Relaxed structures: Ge5Si9C2

In Ge5Si9C2, one Ge atom in 20 (next to 1 C) was replaced by Ga or As. All runs used one cell of 64 atoms, in which the atoms and the lattice relaxed.

Ge5Si9C2 (Pmm2), relaxed in HSE06:
{"group": "Pmm2", "cell": {"a": 3.711, "b": 14.913, "c": 5.26}, "sites": [["C", "2g", 0, 0.246, 0.4865], ["Ge", "1c", 0.5, 0, 0.7747], ["Ge", "2g", 0, 0.3581, 0.2684], ["Ge", "2h", 0.5, 0.2479, 0.693], ["Si", "1a", 0, 0, 0.4981], ["Si", "1b", 0, 0.5, 0.5065], ["Si", "1d", 0.5, 0.5, 0.7704], ["Si", "2g", 0, 0.1414, 0.275], ["Si", "2h", 0.5, 0.1338, 0.0095], ["Si", "2h", 0.5, 0.3671, 0.9927]]}

Ge5Si9C2 (Pmm2), relaxed in HSE12s:
{"group": "Pmm2", "cell": {"a": 3.705, "b": 14.894, "c": 5.254}, "sites": [["C", "2g", 0, 0.2461, 0.4864], ["Ge", "1c", 0.5, 0, 0.7749], ["Ge", "2g", 0, 0.358, 0.2685], ["Ge", "2h", 0.5, 0.2479, 0.6928], ["Si", "1a", 0, 0, 0.4983], ["Si", "1b", 0, 0.5, 0.5065], ["Si", "1d", 0.5, 0.5, 0.7704], ["Si", "2g", 0, 0.1415, 0.2751], ["Si", "2h", 0.5, 0.1338, 0.0095], ["Si", "2h", 0.5, 0.3671, 0.9927]]}

Ga substituting for Ge (next to 1 C) in Ge5Si9C2 (Pmm2), 1 in 20, relaxed in r2SCAN:
64
Lattice="-7.3947 -0.0009 -5.2791 7.3947 -0.0009 -5.2791 0 -14.9497 -0.0026" pbc="T T T"
Si 0 -12.85 -9.094
Ga 0 -9.626 -9.088
Ge 0 -5.366 -9.123
Si 0 -2.115 -9.103
C 0 -11.326 -7.964
C 0 -3.677 -7.994
Si -3.684 -7.474 -7.899
Si 0 -7.484 -7.912
Si 3.684 -7.474 -7.899
Si 0 -0.013 -7.939
Ge -1.829 -11.257 -6.892
Ge 1.829 -11.257 -6.892
Ge -1.847 -3.706 -6.887
Ge 1.847 -3.706 -6.887
Ge -5.546 -14.946 -6.467
Ge 5.546 -14.946 -6.467
Si -5.536 -7.478 -6.492
Si -1.837 -7.463 -6.484
Si 1.837 -7.463 -6.484
Si 5.536 -7.478 -6.492
Ge -1.844 -0.001 -6.461
Ge 1.844 -0.001 -6.461
Si -5.579 -9.457 -5.341
Si -1.851 -9.458 -5.335
Si 1.851 -9.458 -5.335
Si 5.579 -9.457 -5.341
Si -5.553 -5.492 -5.323
Si -1.856 -5.486 -5.313
Si 1.856 -5.486 -5.313
Si 5.553 -5.492 -5.323
Si -1.857 -12.956 -5.229
Si 1.857 -12.956 -5.229
Si -5.555 -12.948 -5.243
Si 5.555 -12.948 -5.243
Si -5.547 -1.994 -5.236
Si -1.849 -1.996 -5.232
Si 1.849 -1.996 -5.232
Si 5.547 -1.994 -5.236
Ge -3.718 -9.593 -3.872
Ge 0 -9.588 -3.858
Ge 3.718 -9.593 -3.872
Ge -3.706 -5.353 -3.86
Ge 0 -5.354 -3.862
Ge 3.706 -5.353 -3.86
Si -3.71 -12.843 -3.83
Si 0 -12.838 -3.83
Si 3.71 -12.843 -3.83
Si -3.7 -2.109 -3.823
Si 0 -2.109 -3.824
Si 3.7 -2.109 -3.823
Si 0 -14.948 -2.657
C -3.717 -11.275 -2.728
C 0 -11.271 -2.724
C 3.717 -11.275 -2.728
C -3.703 -3.674 -2.712
C 0 -3.675 -2.715
C 3.703 -3.674 -2.712
Si -3.702 0 -2.65
Si 3.702 0 -2.65
Si 0 -7.469 -2.614
Ge -1.863 -11.23 -1.622
Ge 1.863 -11.23 -1.622
Ge -1.85 -3.706 -1.61
Ge 1.85 -3.706 -1.61

Ga substituting for Ge (next to 1 C) in Ge5Si9C2 (Pmm2), 1 in 20, relaxed in PBEsol:
64
Lattice="-7.3642 -0.0009 -5.2728 7.3642 -0.0009 -5.2728 0 -14.9257 -0.0026" pbc="T T T"
Si 0 -12.828 -9.08
Ga 0 -9.624 -9.065
Ge 0 -5.352 -9.106
Si 0 -2.119 -9.088
C 0 -3.673 -7.979
C 0 -11.314 -7.945
Si -3.667 -7.463 -7.894
Si 0 -7.476 -7.91
Si 3.667 -7.463 -7.894
Si 0 -0.014 -7.94
Ge -1.825 -11.241 -6.895
Ge 1.825 -11.241 -6.895
Ge -1.839 -3.699 -6.892
Ge 1.839 -3.699 -6.892
Ge -5.524 -14.92 -6.454
Ge 5.524 -14.92 -6.454
Si -5.512 -7.466 -6.476
Si 5.512 -7.466 -6.476
Si -1.827 -7.45 -6.469
Si 1.827 -7.45 -6.469
Ge -1.835 0 -6.446
Ge 1.835 0 -6.446
Si -1.843 -9.45 -5.331
Si 1.843 -9.45 -5.331
Si -5.565 -9.449 -5.335
Si 5.565 -9.449 -5.335
Si -5.531 -5.475 -5.32
Si -1.849 -5.468 -5.309
Si 1.849 -5.468 -5.309
Si 5.531 -5.475 -5.32
Si -5.532 -12.916 -5.239
Si -1.851 -12.927 -5.221
Si 1.851 -12.927 -5.221
Si 5.532 -12.916 -5.239
Si -5.524 -1.999 -5.231
Si -1.841 -2.001 -5.225
Si 1.841 -2.001 -5.225
Si 5.524 -1.999 -5.231
Ge -3.706 -9.584 -3.864
Ge 3.706 -9.584 -3.864
Ge 0 -5.338 -3.852
Si -3.697 -12.82 -3.82
Si 0 -12.811 -3.821
Si 3.697 -12.82 -3.82
Ge 0 -9.578 -3.847
Ge -3.691 -5.338 -3.849
Ge 3.691 -5.338 -3.849
Si -3.685 -2.109 -3.814
Si 0 -2.11 -3.815
Si 3.685 -2.109 -3.814
Si 0 -14.924 -2.664
C -3.702 -11.256 -2.72
C 0 -11.253 -2.715
C 3.702 -11.256 -2.72
C -3.688 -3.668 -2.704
C 0 -3.669 -2.706
C 3.688 -3.668 -2.704
Si -3.688 0 -2.655
Si 3.688 0 -2.655
Si 0 -7.455 -2.613
Ge -1.856 -11.21 -1.635
Ge 1.856 -11.21 -1.635
Ge -1.842 -3.699 -1.622
Ge 1.842 -3.699 -1.622

Ga substituting for Ge (next to 1 C) in Ge5Si9C2 (Pmm2), 1 in 20, relaxed in HSE06:
64
Lattice="-7.3715 -0.0011 -5.2836 7.3715 -0.0011 -5.2836 0 -14.9342 -0.0032" pbc="T T T"
Si 0 -12.837 -9.101
Ga 0 -9.624 -9.081
Ge 0 -5.352 -9.127
Si 0 -2.116 -9.109
C 0 -11.323 -7.963
C 0 -3.672 -7.997
Si -3.67 -7.465 -7.909
Si 0 -7.47 -7.916
Si 3.67 -7.465 -7.909
Si 0 -0.014 -7.948
Ge -1.826 -11.251 -6.905
Ge 1.826 -11.251 -6.905
Ge -1.841 -3.7 -6.903
Ge 1.841 -3.7 -6.903
Ge -5.528 -14.931 -6.471
Ge 5.528 -14.931 -6.471
Si -5.518 -7.467 -6.496
Si -1.832 -7.452 -6.484
Si 1.832 -7.452 -6.484
Si 5.518 -7.467 -6.496
Ge -1.838 -0.002 -6.463
Ge 1.838 -0.002 -6.463
Si -5.564 -9.45 -5.359
Si 5.564 -9.45 -5.359
Si -1.847 -9.452 -5.346
Si 1.847 -9.452 -5.346
Si -5.536 -5.481 -5.33
Si -1.851 -5.474 -5.32
Si 1.851 -5.474 -5.32
Si 5.536 -5.481 -5.33
Si -5.538 -12.93 -5.248
Si -1.853 -12.941 -5.232
Si 1.853 -12.941 -5.232
Si 5.538 -12.93 -5.248
Si -5.529 -1.997 -5.24
Si -1.843 -1.999 -5.235
Si 1.843 -1.999 -5.235
Si 5.529 -1.997 -5.24
Ge -3.711 -9.589 -3.868
Ge 0 -9.585 -3.856
Ge 3.711 -9.589 -3.868
Ge -3.695 -5.34 -3.859
Ge 0 -5.34 -3.862
Ge 3.695 -5.34 -3.859
Si -3.699 -12.829 -3.832
Si 0 -12.823 -3.833
Si 3.699 -12.829 -3.832
Si -3.688 -2.11 -3.825
Si 0 -2.11 -3.825
Si 3.688 -2.11 -3.825
C -3.705 -11.265 -2.728
C 0 -11.262 -2.725
C 3.705 -11.265 -2.728
C -3.691 -3.67 -2.711
C 0 -3.67 -2.713
C 3.691 -3.67 -2.711
Si -3.691 -0.001 -2.654
Si 0 0.001 -2.659
Si 3.691 -0.001 -2.654
Si 0 -7.459 -2.62
Ge -1.856 -11.224 -1.636
Ge 1.856 -11.224 -1.636
Ge -1.844 -3.7 -1.621
Ge 1.844 -3.7 -1.621

Ga substituting for Ge (next to 1 C) in Ge5Si9C2 (Pmm2), 1 in 20, relaxed in HSE12s:
64
Lattice="-7.3613 -0.0012 -5.2776 7.3613 -0.0012 -5.2776 0 -14.9148 -0.0034" pbc="T T T"
Si 0 -12.819 -9.091
Ga 0 -9.612 -9.069
Ge 0 -5.343 -9.117
Si 0 -2.115 -9.098
C 0 -11.309 -7.953
C 0 -3.667 -7.988
Si -3.665 -7.455 -7.899
Si 0 -7.458 -7.905
Si 3.665 -7.455 -7.899
Si 0 -0.014 -7.938
Ge -1.823 -11.237 -6.898
Ge 1.823 -11.237 -6.898
Ge -1.838 -3.696 -6.896
Ge 1.838 -3.696 -6.896
Ge -5.521 -14.912 -6.462
Ge 5.521 -14.912 -6.462
Si -5.511 -7.457 -6.49
Si 5.511 -7.457 -6.49
Si -1.83 -7.442 -6.476
Si 1.83 -7.442 -6.476
Ge -1.836 -0.002 -6.455
Ge 1.836 -0.002 -6.455
Si -5.554 -9.438 -5.355
Si 5.554 -9.438 -5.355
Si -1.845 -9.44 -5.34
Si 1.845 -9.44 -5.34
Si -5.528 -5.474 -5.324
Si -1.848 -5.467 -5.314
Si 1.848 -5.467 -5.314
Si 5.528 -5.474 -5.324
Si -5.53 -12.913 -5.242
Si -1.85 -12.923 -5.226
Si 1.85 -12.923 -5.226
Si 5.53 -12.913 -5.242
Si -5.522 -1.996 -5.234
Si -1.841 -1.998 -5.229
Si 1.841 -1.998 -5.229
Si 5.522 -1.996 -5.234
Ge -3.706 -9.579 -3.863
Ge 0 -9.574 -3.852
Ge 3.706 -9.579 -3.863
Ge -3.689 -5.331 -3.855
Ge 0 -5.332 -3.858
Ge 3.689 -5.331 -3.855
Si -3.694 -12.811 -3.828
Si 0 -12.805 -3.828
Si 3.694 -12.811 -3.828
Si -3.683 -2.109 -3.82
Si 0 -2.109 -3.82
Si 3.683 -2.109 -3.82
C -3.7 -11.251 -2.725
C 3.7 -11.251 -2.725
C 0 -11.247 -2.723
C -3.686 -3.665 -2.708
C 0 -3.666 -2.71
C 3.686 -3.665 -2.708
Si -3.686 -0.001 -2.651
Si 0 0.001 -2.655
Si 3.686 -0.001 -2.651
Si 0 -7.45 -2.617
Ge -1.854 -11.209 -1.636
Ge 1.854 -11.209 -1.636
Ge -1.841 -3.696 -1.62
Ge 1.841 -3.696 -1.62

As substituting for Ge (next to 1 C) in Ge5Si9C2 (Pmm2), 1 in 20, relaxed in r2SCAN:
64
Lattice="-7.4675 0.0001 -5.2349 7.4675 0.0001 -5.2349 0 -14.945 0.0003" pbc="T T T"
As 0 -9.574 -9.072
Ge 0 -5.33 -9.084
Si 0 -12.835 -9.044
Si 0 -2.105 -9.034
Si 0 -14.939 -7.856
C 0 -11.254 -7.926
C 0 -3.669 -7.919
Si -3.743 -7.475 -7.811
Si 3.743 -7.475 -7.811
Si 0 -7.432 -7.797
Ge -1.894 -11.243 -6.847
Ge 1.894 -11.243 -6.847
Ge -1.869 -3.699 -6.845
Ge 1.869 -3.699 -6.845
Si -5.618 -7.465 -6.429
Si -1.879 -7.484 -6.432
Si 1.879 -7.484 -6.432
Si 5.618 -7.465 -6.429
Ge -5.6 -0.002 -6.417
Ge -1.869 -0.001 -6.42
Ge 1.869 -0.001 -6.42
Ge 5.6 -0.002 -6.417
Si -5.579 -9.467 -5.28
Si -1.873 -9.471 -5.271
Si 1.873 -9.471 -5.271
Si 5.579 -9.467 -5.28
Si -5.593 -5.478 -5.269
Si -1.86 -5.484 -5.279
Si 1.86 -5.484 -5.279
Si 5.593 -5.478 -5.269
Si -5.594 -12.952 -5.179
Si 5.594 -12.952 -5.179
Si -1.862 -12.95 -5.189
Si 1.862 -12.95 -5.189
Si -5.6 -1.997 -5.183
Si -1.866 -1.996 -5.185
Si 1.866 -1.996 -5.185
Si 5.6 -1.997 -5.183
Si -3.724 -12.832 -3.796
Si 0 -12.837 -3.799
Si 3.724 -12.832 -3.796
Ge -3.73 -9.593 -3.81
Ge 0 -9.598 -3.832
Ge 3.73 -9.593 -3.81
Ge -3.725 -5.356 -3.831
Ge 0 -5.352 -3.834
Ge 3.725 -5.356 -3.831
Si -3.732 -2.113 -3.8
Si 0 -2.112 -3.798
Si 3.732 -2.113 -3.8
C -3.719 -11.269 -2.675
C 0 -11.273 -2.684
C 3.719 -11.269 -2.675
C -3.73 -3.678 -2.688
C 0 -3.678 -2.686
C 3.73 -3.678 -2.688
Si 0 -7.475 -2.595
Si -3.732 -0.001 -2.628
Si 0 -0.001 -2.624
Si 3.732 -0.001 -2.628
Ge -1.846 -11.263 -1.613
Ge 1.846 -11.263 -1.613
Ge -1.867 -3.699 -1.609
Ge 1.867 -3.699 -1.609

As substituting for Ge (next to 1 C) in Ge5Si9C2 (Pmm2), 1 in 20, relaxed in PBEsol:
64
Lattice="-7.4452 -0.0001 -5.2234 7.4452 -0.0001 -5.2234 0 -14.921 -0.0002" pbc="T T T"
Ge 0 -5.312 -9.059
Si 0 -12.806 -9.02
As 0 -9.562 -9.049
Si 0 -2.104 -9.01
C 0 -11.23 -7.908
C 0 -3.661 -7.896
Si 0 -14.913 -7.847
Si -3.734 -7.463 -7.794
Si 3.734 -7.463 -7.794
Si 0 -7.419 -7.782
Ge -1.884 -11.227 -6.849
Ge 1.884 -11.227 -6.849
Ge -1.863 -3.692 -6.845
Ge 1.863 -3.692 -6.845
Si -5.604 -7.454 -6.405
Si -1.874 -7.473 -6.41
Si 1.874 -7.473 -6.41
Si 5.604 -7.454 -6.405
Ge -5.583 -0.003 -6.398
Ge -1.865 -0.001 -6.401
Ge 1.865 -0.001 -6.401
Ge 5.583 -0.003 -6.398
Si -5.56 -9.462 -5.27
Si -1.868 -9.465 -5.262
Si 1.868 -9.465 -5.262
Si 5.56 -9.462 -5.27
Si -5.575 -5.46 -5.258
Si -1.854 -5.467 -5.27
Si 1.854 -5.467 -5.27
Si 5.575 -5.46 -5.258
Si -5.576 -12.924 -5.166
Si -1.854 -12.92 -5.18
Si 1.854 -12.92 -5.18
Si 5.576 -12.924 -5.166
Si -5.583 -2.003 -5.172
Si -1.861 -2.002 -5.174
Si 1.861 -2.002 -5.174
Si 5.583 -2.003 -5.172
Si -3.711 -12.806 -3.784
Si 0 -12.813 -3.787
Si 3.711 -12.806 -3.784
Ge -3.717 -9.583 -3.794
Ge 0 -9.591 -3.819
Ge 3.717 -9.583 -3.794
Ge -3.712 -5.341 -3.817
Ge 0 -5.337 -3.82
Ge 3.712 -5.341 -3.817
Si -3.721 -2.115 -3.788
Si 0 -2.114 -3.786
Si 3.721 -2.115 -3.788
C -3.706 -11.252 -2.664
C 0 -11.256 -2.673
C 3.706 -11.252 -2.664
C -3.718 -3.672 -2.677
C 0 -3.673 -2.674
C 3.718 -3.672 -2.677
Si 0 -7.464 -2.593
Si -3.72 -0.001 -2.632
Si 0 -0.002 -2.626
Si 3.72 -0.001 -2.632
Ge -1.841 -11.249 -1.623
Ge 1.841 -11.249 -1.623
Ge -1.862 -3.692 -1.62
Ge 1.862 -3.692 -1.62

As substituting for Ge (next to 1 C) in Ge5Si9C2 (Pmm2), 1 in 20, relaxed in HSE06:
64
Lattice="-7.4515 0.0001 -5.234 7.4515 0.0001 -5.234 0 -14.9233 0.0004" pbc="T T T"
As 0 -9.564 -9.069
Ge 0 -5.318 -9.08
Si 0 -12.808 -9.04
Si 0 -2.105 -9.03
Si 0 -14.915 -7.856
C 0 -11.227 -7.926
C 0 -3.665 -7.915
Si -3.736 -7.464 -7.809
Si 3.736 -7.464 -7.809
Si 0 -7.427 -7.797
Ge -1.889 -11.227 -6.858
Ge 1.889 -11.227 -6.858
Ge -1.865 -3.693 -6.852
Ge 1.865 -3.693 -6.852
Si -5.607 -7.456 -6.425
Si -1.876 -7.476 -6.429
Si 1.876 -7.476 -6.429
Si 5.607 -7.456 -6.425
Ge -5.588 -0.001 -6.412
Ge -1.866 0 -6.415
Ge 1.866 0 -6.415
Ge 5.588 -0.001 -6.412
Si -5.568 -9.458 -5.278
Si -1.869 -9.462 -5.272
Si 1.869 -9.462 -5.272
Si 5.568 -9.458 -5.278
Si -5.58 -5.468 -5.27
Si -1.856 -5.475 -5.281
Si 1.856 -5.475 -5.281
Si 5.58 -5.468 -5.27
Si -5.582 -12.927 -5.176
Si -1.857 -12.923 -5.188
Si 1.857 -12.923 -5.188
Si 5.582 -12.927 -5.176
Si -5.588 -1.999 -5.181
Si -1.862 -1.998 -5.184
Si 1.862 -1.998 -5.184
Si 5.588 -1.999 -5.181
Si -3.715 -12.809 -3.793
Si 0 -12.815 -3.796
Si 3.715 -12.809 -3.793
Ge -3.721 -9.585 -3.805
Ge 0 -9.591 -3.829
Ge 3.721 -9.585 -3.805
Ge -3.716 -5.343 -3.827
Ge 0 -5.339 -3.83
Ge 3.716 -5.343 -3.827
Si -3.724 -2.113 -3.797
Si 0 -2.112 -3.795
Si 3.724 -2.113 -3.797
C -3.71 -11.252 -2.671
C 0 -11.256 -2.679
C 3.71 -11.252 -2.671
C -3.722 -3.673 -2.685
C 0 -3.673 -2.682
C 3.722 -3.673 -2.685
Si 0 -7.465 -2.595
Si -3.723 0 -2.63
Si 0 -0.001 -2.626
Si 3.723 0 -2.63
Ge -1.842 -11.249 -1.622
Ge 1.842 -11.249 -1.622
Ge -1.863 -3.693 -1.617
Ge 1.863 -3.693 -1.617

As substituting for Ge (next to 1 C) in Ge5Si9C2 (Pmm2), 1 in 20, relaxed in HSE12s:
64
Lattice="-7.4392 0.0002 -5.2277 7.4392 0.0002 -5.2277 0 -14.9053 0.0006" pbc="T T T"
As 0 -9.554 -9.057
Ge 0 -5.31 -9.069
Si 0 -12.791 -9.028
Si 0 -2.104 -9.019
C 0 -11.213 -7.918
C 0 -3.661 -7.906
Si 0 -14.897 -7.846
Si -3.73 -7.455 -7.8
Si 3.73 -7.455 -7.8
Si 0 -7.419 -7.789
Ge -1.886 -11.212 -6.85
Ge 1.886 -11.212 -6.85
Ge -1.862 -3.689 -6.845
Ge 1.862 -3.689 -6.845
Si -1.873 -7.466 -6.421
Si 1.873 -7.466 -6.421
Si -5.598 -7.447 -6.417
Si 5.598 -7.447 -6.417
Ge -5.579 -0.001 -6.403
Ge -1.863 0 -6.407
Ge 1.863 0 -6.407
Ge 5.579 -0.001 -6.403
Si -5.56 -9.446 -5.271
Si -1.866 -9.449 -5.265
Si 1.866 -9.449 -5.265
Si 5.56 -9.446 -5.271
Si -5.571 -5.461 -5.264
Si -1.853 -5.468 -5.275
Si 1.853 -5.468 -5.275
Si 5.571 -5.461 -5.264
Si -5.572 -12.911 -5.17
Si -1.854 -12.907 -5.182
Si 1.854 -12.907 -5.182
Si 5.572 -12.911 -5.17
Si -5.579 -1.997 -5.175
Si -1.859 -1.997 -5.178
Si 1.859 -1.997 -5.178
Si 5.579 -1.997 -5.175
Si -3.709 -12.792 -3.787
Si 0 -12.798 -3.791
Si 3.709 -12.792 -3.787
Ge -3.715 -9.574 -3.8
Ge 0 -9.581 -3.823
Ge 3.715 -9.574 -3.8
Ge -3.71 -5.336 -3.822
Ge 0 -5.331 -3.825
Ge 3.71 -5.336 -3.822
Si -3.718 -2.112 -3.792
Si 0 -2.112 -3.79
Si 3.718 -2.112 -3.792
C -3.704 -11.238 -2.668
C 0 -11.242 -2.676
C 3.704 -11.238 -2.668
C -3.715 -3.669 -2.682
C 0 -3.669 -2.68
C 3.715 -3.669 -2.682
Si 0 -7.456 -2.592
Si -3.717 0 -2.627
Si 0 -0.001 -2.623
Si 3.717 0 -2.627
Ge -1.839 -11.234 -1.62
Ge 1.839 -11.234 -1.62
Ge -1.86 -3.689 -1.616
Ge 1.86 -3.689 -1.616
